Relaxed structures: Rb2Sc2Bi2Se

In Rb2Sc2Bi2Se, every Se atom was replaced by S or Te. Each began in the structure of Rb2Sc2Bi2Se, and the atoms and the lattice relaxed within its symmetry.

Rb2Sc2Bi2Se (I4/mmm), relaxed in PBEsol (GPAW):
{"group": "I4/mmm", "cell": {"a": 5.061, "c": 18.47}, "sites": [["Bi", "4e", 0, 0, 0.3954], ["Rb", "4e", 0, 0, 0.1811], ["Sc", "4c", 0, 0.5, 0], ["Se", "2a", 0, 0, 0]]}

Rb2Sc2Bi2Se (I4/mmm), relaxed in optPBE-vdW (VASP):
{"group": "I4/mmm", "cell": {"a": 5.146, "c": 18.723}, "sites": [["Bi", "4e", 0, 0, 0.3944], ["Rb", "4e", 0, 0, 0.1822], ["Sc", "4c", 0, 0.5, 0], ["Se", "2a", 0, 0, 0]]}

Rb2Sc2Bi2Se (I4/mmm), relaxed in optB88-vdW (SIESTA):
{"group": "I4/mmm", "cell": {"a": 5.126, "c": 18.599}, "sites": [["Bi", "4e", 0, 0, 0.3934], ["Rb", "4e", 0, 0, 0.1824], ["Sc", "4c", 0, 0.5, 0], ["Se", "2a", 0, 0, 0]]}

Rb2Sc2Bi2S (I4/mmm), relaxed in PBEsol (GPAW):
{"group": "I4/mmm", "cell": {"a": 4.923, "c": 18.536}, "sites": [["Bi", "4e", 0, 0, 0.3942], ["Rb", "4e", 0, 0, 0.1789], ["S", "2a", 0, 0, 0], ["Sc", "4c", 0, 0.5, 0]]}

Rb2Sc2Bi2S (I4/mmm), relaxed in optPBE-vdW (VASP):
{"group": "I4/mmm", "cell": {"a": 5.005, "c": 18.757}, "sites": [["Bi", "4e", 0, 0, 0.3934], ["Rb", "4e", 0, 0, 0.1802], ["S", "2a", 0, 0, 0], ["Sc", "4c", 0, 0.5, 0]]}

Rb2Sc2Bi2S (I4/mmm), relaxed in optB88-vdW (SIESTA):
{"group": "I4/mmm", "cell": {"a": 4.984, "c": 18.634}, "sites": [["Bi", "4e", 0, 0, 0.3925], ["Rb", "4e", 0, 0, 0.1803], ["S", "2a", 0, 0, 0], ["Sc", "4c", 0, 0.5, 0]]}

Rb2Sc2Bi2Te (I4/mmm), unstable to distortion according to a learned potential, relaxed in PBEsol (GPAW):
{"group": "I4/mmm", "cell": {"a": 5.316, "c": 18.45}, "sites": [["Bi", "4e", 0, 0, 0.3981], ["Rb", "4e", 0, 0, 0.1866], ["Sc", "4c", 0, 0.5, 0], ["Te", "2a", 0, 0, 0]]}

Rb2Sc2Bi2Te (I4/mmm), unstable to distortion according to a learned potential, relaxed in optPBE-vdW (VASP):
{"group": "I4/mmm", "cell": {"a": 5.402, "c": 18.748}, "sites": [["Bi", "4e", 0, 0, 0.3968], ["Rb", "4e", 0, 0, 0.1873], ["Sc", "4c", 0, 0.5, 0], ["Te", "2a", 0, 0, 0]]}

Rb2Sc2Bi2Te (I4/mmm), unstable to distortion according to a learned potential, relaxed in optB88-vdW (SIESTA):
{"group": "I4/mmm", "cell": {"a": 5.378, "c": 18.626}, "sites": [["Bi", "4e", 0, 0, 0.3957], ["Rb", "4e", 0, 0, 0.1872], ["Sc", "4c", 0, 0.5, 0], ["Te", "2a", 0, 0, 0]]}

Rb2Sc2Bi2Te (I4/mmm), held on the lattice of Rb2Sc2Bi2Se, relaxed in r2SCAN (VASP):
{"group": "I4/mmm", "cell": {"a": 5.121, "c": 18.748}, "sites": [["Bi", "4e", 0, 0, 0.3944], ["Rb", "4e", 0, 0, 0.186], ["Sc", "4c", 0, 0.5, 0], ["Te", "2a", 0, 0, 0]]}

Rb2Sc2Bi2Te (I4/mmm), held on the lattice of Rb2Sc2Bi2Se, relaxed in PBEsol (GPAW):
{"group": "I4/mmm", "cell": {"a": 5.061, "c": 18.47}, "sites": [["Bi", "4e", 0, 0, 0.3945], ["Rb", "4e", 0, 0, 0.1861], ["Sc", "4c", 0, 0.5, 0], ["Te", "2a", 0, 0, 0]]}

Rb2Sc2Bi2Te (I4/mmm), held on the lattice of Rb2Sc2Bi2Se, relaxed in optPBE-vdW (VASP):
{"group": "I4/mmm", "cell": {"a": 5.146, "c": 18.723}, "sites": [["Bi", "4e", 0, 0, 0.3936], ["Rb", "4e", 0, 0, 0.187], ["Sc", "4c", 0, 0.5, 0], ["Te", "2a", 0, 0, 0]]}

Rb2Sc2Bi2Te (I4/mmm), held on the lattice of Rb2Sc2Bi2Se, relaxed in optB88-vdW (SIESTA):
{"group": "I4/mmm", "cell": {"a": 5.126, "c": 18.604}, "sites": [["Bi", "4e", 0, 0, 0.3925], ["Rb", "4e", 0, 0, 0.187], ["Sc", "4c", 0, 0.5, 0], ["Te", "2a", 0, 0, 0]]}
